Relaxed structures: AlB3N2P2

In AlB3N2P2, every Al atom was replaced by Ga or In. Each began in the structure of AlB3N2P2, and the atoms and the lattice relaxed within its symmetry.

AlB3N2P2 (P-6m2), unstable to distortion according to a learned potential, relaxed in LDA (CP2K):
{"group": "P-6m2", "cell": {"a": 3.021, "c": 12.914}, "sites": [["Al", "1b", 0, 0, 0.5], ["B", "1a", 0, 0, 0], ["B", "2i", "2/3", "1/3", 0.2476], ["N", "1c", "1/3", "2/3", 0], ["N", "1d", "1/3", "2/3", 0.5], ["P", "2g", 0, 0, 0.2373]]}

GaB3N2P2 (P-6m2), unstable to distortion according to a learned potential, relaxed in LDA (CP2K):
{"group": "P-6m2", "cell": {"a": 3.053, "c": 13.061}, "sites": [["B", "1a", 0, 0, 0], ["B", "2i", "2/3", "1/3", 0.2434], ["Ga", "1b", 0, 0, 0.5], ["N", "1c", "1/3", "2/3", 0], ["N", "1d", "1/3", "2/3", 0.5], ["P", "2g", 0, 0, 0.2385]]}

InB3N2P2 (P-6m2), unstable to distortion according to a learned potential, relaxed in rev-vdW-DF2 (Quantum ESPRESSO) (doubtful):
{"group": "P-6m2", "cell": {"a": 3.232, "c": 13.412}, "sites": [["B", "1a", 0, 0, 0], ["B", "2i", "2/3", "1/3", 0.2367], ["In", "1b", 0, 0, 0.5], ["N", "1c", "1/3", "2/3", 0], ["N", "1d", "1/3", "2/3", 0.5], ["P", "2g", 0, 0, 0.2335]]}

InB3N2P2 (P-6m2), unstable to distortion according to a learned potential, relaxed in LDA (CP2K):
{"group": "P-6m2", "cell": {"a": 3.197, "c": 12.976}, "sites": [["B", "1a", 0, 0, 0], ["B", "2i", "2/3", "1/3", 0.2355], ["In", "1b", 0, 0, 0.5], ["N", "1c", "1/3", "2/3", 0], ["N", "1d", "1/3", "2/3", 0.5], ["P", "2g", 0, 0, 0.2307]]}

GaB3N2P2 (P-6m2), held on the lattice of AlB3N2P2, relaxed in rev-vdW-DF2 (Quantum ESPRESSO):
{"group": "P-6m2", "cell": {"a": 3.064, "c": 13.244}, "sites": [["B", "1a", 0, 0, 0], ["B", "2i", "2/3", "1/3", 0.2442], ["Ga", "1b", 0, 0, 0.5], ["N", "1c", "1/3", "2/3", 0], ["N", "1d", "1/3", "2/3", 0.5], ["P", "2g", 0, 0, 0.2386]]}

GaB3N2P2 (P-6m2), held on the lattice of AlB3N2P2, relaxed in LDA (CP2K):
{"group": "P-6m2", "cell": {"a": 3.021, "c": 12.912}, "sites": [["B", "1a", 0, 0, 0], ["B", "2i", "2/3", "1/3", 0.245], ["Ga", "1b", 0, 0, 0.5], ["N", "1c", "1/3", "2/3", 0], ["N", "1d", "1/3", "2/3", 0.5], ["P", "2g", 0, 0, 0.2363]]}
